Sc4CP2 (I4/mmm)

This crystal was built from Sc4CSb2 (I4/mmm) by replacing Sb by P.

We optimised the atoms and lattice with plane-wave r2SCAN in our DFT code, keeping the symmetry. For comparison we relaxed it with the hybrid HSEsol (our DFT code) and PBEsol (our DFT code).

Computing times, on virtual CPUs of a shared AMD EPYC server
Method | k-points | One run
r2SCAN (our DFT code) | 8×8×8 | 43 s on 1 CPU
PBEsol (our DFT code) | 8×8×8 | 24 s on 1 CPU
OFR2 (VASP) | 8×8×8 | not given
r2SCAN+SOC (our DFT code) | 8×8×8 | 82 s on 1 CPU
HSEsol (our DFT code) | 8×8×8 | 40 s on 6 CPUs
One run is the wall time to compute the 7-atom cell from scratch, at fixed geometry with those k-points, plus any analysis of its bands, orbitals and charges, which differs between methods.

A machine-learned potential finds that this structure, once disturbed, distorts and gains at least 37 meV per atom. The formation energy's elemental references include diamond-cubic C and orthorhombic P. HSEsol tends to make a metal's bands too wide and its moments too large, so a GGA is often nearer to measurement. HSEsol is HSE06's screened hybrid on PBEsol in place of PBE. The density of states is a broadened average over interpolated bands, and can be 20% or more from the value at the Fermi level itself.

Property | r2SCAN | HSEsol | PBEsol
Formation energy (eV/atom) | −1.131 | n/a | −1.022
Volume per atom (Å³) | 17.77 | 17.26 | 17.26
Bulk modulus (GPa) | 105 | n/a | 106
Density of states at E_F (states/eV per atom) | 0.80 | 0.62 | 0.82
Shear modulus (GPa) | 61 | n/a | 59

It has no band gap in r2SCAN, and the states at the Fermi level are mainly Sc d. It has none in HSEsol either.

At 0 K, PBEsol finds no imaginary vibration at the zone centre, though the machine-learned potential PET-OMat-S finds it unstable, with imaginary vibration in a supercell of 28 atoms (down to 65i cm⁻¹).

The crystal is tetragonal (I4/mmm). Its primitive cell in JSON:
{"lattice_angstrom": [[0.0, -4.2702, 0.0], [-4.2702, 0.0, 0.0], [2.1351, -2.1351, -6.822]], "species": ["C", "Sc", "Sc", "Sc", "Sc", "P", "P"], "fractional": [[0.0, 0.0, 0.0], [0.5, 0.0, 0.0], [0.0, 0.5, 0.0], [0.1671, 0.8329, 0.6658], [0.8329, 0.1671, 0.3342], [0.3613, 0.6387, 0.2774], [0.6387, 0.3613, 0.7226]]}